Relaxed structures: GeSiCSn

Films of GeSiCSn with (11-20) faces were cut to different thicknesses. Each has the bulk's composition, and bare surfaces. Indices refer to the conventional cell of the ordered crystal (P3m1). The in-plane lattice was held at the bulk's, and all atoms relaxed.

GeSiCSn (P3m1), relaxed in PBE (Quantum ESPRESSO):
{"group": "P3m1", "cell": {"a": 3.747, "c": 6.236}, "sites": [["C", "1a", 0, 0, 0.3493], ["Ge", "1c", "2/3", "1/3", 0.8927], ["Si", "1a", 0, 0, 0.0423], ["Sn", "1c", "2/3", "1/3", 0.4657]]}

The (11-20) surface of GeSiCSn (P3m1), 3.7 Å film, relaxed in PBE (Quantum ESPRESSO):
8
Lattice="6.2361 0 0 0 6.4899 0 0 0 14.874" pbc="T T F"
Ge 0.697 0.948 5.971
Sn 3.102 0.825 6.999
C 4.237 5.571 7
Si 5.995 5.635 7.227
Si 5.995 2.39 7.647
C 4.237 2.327 7.874
Sn 3.102 4.07 7.875
Ge 0.697 4.193 8.903

The (11-20) surface of GeSiCSn (P3m1), 5.6 Å film, relaxed in PBE (Quantum ESPRESSO):
12
Lattice="6.2361 0 0 0 6.4899 0 0 0 16.7479" pbc="T T F"
Ge 0.549 1.348 6.016
C 4.207 5.477 6.707
Si 5.972 5.65 6.733
Sn 3.118 0.818 6.762
Si 6.031 1.882 8.374
C 4.139 2.084 8.374
Ge 0.772 4.16 8.374
Sn 3.457 4.229 8.374
Sn 3.118 0.818 9.986
C 4.207 5.477 10.041
Si 5.972 5.65 10.015
Ge 0.549 1.348 10.732

The (11-20) surface of GeSiCSn (P3m1), 7.5 Å film, relaxed in PBE (Quantum ESPRESSO):
16
Lattice="6.2361 0 0 0 6.4899 0 0 0 18.6219" pbc="T T F"
Ge 0.548 1.267 5.854
Sn 3.034 0.866 6.846
C 4.213 5.591 6.945
Si 5.985 5.729 6.89
Si 6.019 1.97 8.139
C 4.124 2.116 8.295
Sn 3.416 4.23 8.424
Ge 0.723 4.191 8.46
Ge 0.723 0.946 10.162
Sn 3.416 0.985 10.198
C 4.124 5.361 10.327
Si 6.019 5.215 10.482
C 4.213 2.346 11.677
Si 5.985 2.484 11.732
Sn 3.034 4.111 11.775
Ge 0.548 4.512 12.768
